Relaxed structures: CaAl2C2

Biaxial strain was applied to CaAl2C2 in the (0001) plane. Positive strain is tensile. Indices refer to the conventional cell of the ordered crystal (P-3m1). The atoms and the rest of the lattice relaxed, so that the only stress is the imposed one.

CaAl2C2 (P-3m1), relaxed in mBEEF (VASP):
{"group": "P-3m1", "cell": {"a": 3.458, "c": 6.263}, "sites": [["Al", "2d", "1/3", "2/3", 0.3671], ["C", "2d", "1/3", "2/3", 0.7084], ["Ca", "1a", 0, 0, 0]]}

CaAl2C2 (P-3m1), -1.2% biaxial strain in the (0001) plane, relaxed in r2SCAN (VASP):
{"group": "P-3m1", "cell": {"a": 3.419, "c": 6.284}, "sites": [["Al", "2d", "1/3", "2/3", 0.3651], ["C", "2d", "1/3", "2/3", 0.7106], ["Ca", "1a", 0, 0, 0]]}

CaAl2C2 (P-3m1), -1.2% biaxial strain in the (0001) plane, relaxed in PBEsol (Quantum ESPRESSO):
{"group": "P-3m1", "cell": {"a": 3.412, "c": 6.232}, "sites": [["Al", "2d", "1/3", "2/3", 0.363], ["C", "2d", "1/3", "2/3", 0.7137], ["Ca", "1a", 0, 0, 0]]}

CaAl2C2 (P-3m1), -1.2% biaxial strain in the (0001) plane, relaxed in mBEEF (VASP):
{"group": "P-3m1", "cell": {"a": 3.417, "c": 6.289}, "sites": [["Al", "2d", "1/3", "2/3", 0.3666], ["C", "2d", "1/3", "2/3", 0.7089], ["Ca", "1a", 0, 0, 0]]}

CaAl2C2 (P-3m1), -2.4% biaxial strain in the (0001) plane, relaxed in r2SCAN (VASP):
{"group": "P-3m1", "cell": {"a": 3.378, "c": 6.312}, "sites": [["Al", "2d", "1/3", "2/3", 0.3647], ["C", "2d", "1/3", "2/3", 0.7111], ["Ca", "1a", 0, 0, 0]]}

CaAl2C2 (P-3m1), -2.4% biaxial strain in the (0001) plane, relaxed in PBEsol (Quantum ESPRESSO):
{"group": "P-3m1", "cell": {"a": 3.371, "c": 6.263}, "sites": [["Al", "2d", "1/3", "2/3", 0.3626], ["C", "2d", "1/3", "2/3", 0.7143], ["Ca", "1a", 0, 0, 0]]}

CaAl2C2 (P-3m1), -2.4% biaxial strain in the (0001) plane, relaxed in mBEEF (VASP):
{"group": "P-3m1", "cell": {"a": 3.375, "c": 6.316}, "sites": [["Al", "2d", "1/3", "2/3", 0.3661], ["C", "2d", "1/3", "2/3", 0.7095], ["Ca", "1a", 0, 0, 0]]}

CaAl2C2 (P-3m1), -3.6% biaxial strain in the (0001) plane, relaxed in r2SCAN (VASP):
{"group": "P-3m1", "cell": {"a": 3.336, "c": 6.342}, "sites": [["Al", "2d", "1/3", "2/3", 0.3642], ["C", "2d", "1/3", "2/3", 0.7119], ["Ca", "1a", 0, 0, 0]]}

CaAl2C2 (P-3m1), -3.6% biaxial strain in the (0001) plane, relaxed in PBEsol (Quantum ESPRESSO):
{"group": "P-3m1", "cell": {"a": 3.329, "c": 6.294}, "sites": [["Al", "2d", "1/3", "2/3", 0.3623], ["C", "2d", "1/3", "2/3", 0.7151], ["Ca", "1a", 0, 0, 0]]}

CaAl2C2 (P-3m1), -3.6% biaxial strain in the (0001) plane, relaxed in mBEEF (VASP):
{"group": "P-3m1", "cell": {"a": 3.334, "c": 6.345}, "sites": [["Al", "2d", "1/3", "2/3", 0.3656], ["C", "2d", "1/3", "2/3", 0.7102], ["Ca", "1a", 0, 0, 0]]}

CaAl2C2 (P-3m1), -3.6% biaxial strain in the (0001) plane, other dimensions held, relaxed in r2SCAN (VASP):
{"group": "P-3m1", "cell": {"a": 3.336, "c": 6.256}, "sites": [["Al", "2d", "1/3", "2/3", 0.3643], ["C", "2d", "1/3", "2/3", 0.7126], ["Ca", "1a", 0, 0, 0]]}

CaAl2C2 (P-3m1), -3.6% biaxial strain in the (0001) plane, other dimensions held, relaxed in PBEsol (Quantum ESPRESSO):
{"group": "P-3m1", "cell": {"a": 3.329, "c": 6.202}, "sites": [["Al", "2d", "1/3", "2/3", 0.3623], ["C", "2d", "1/3", "2/3", 0.7159], ["Ca", "1a", 0, 0, 0]]}

CaAl2C2 (P-3m1), -3.6% biaxial strain in the (0001) plane, other dimensions held, relaxed in mBEEF (VASP):
{"group": "P-3m1", "cell": {"a": 3.334, "c": 6.263}, "sites": [["Al", "2d", "1/3", "2/3", 0.3656], ["C", "2d", "1/3", "2/3", 0.711], ["Ca", "1a", 0, 0, 0]]}
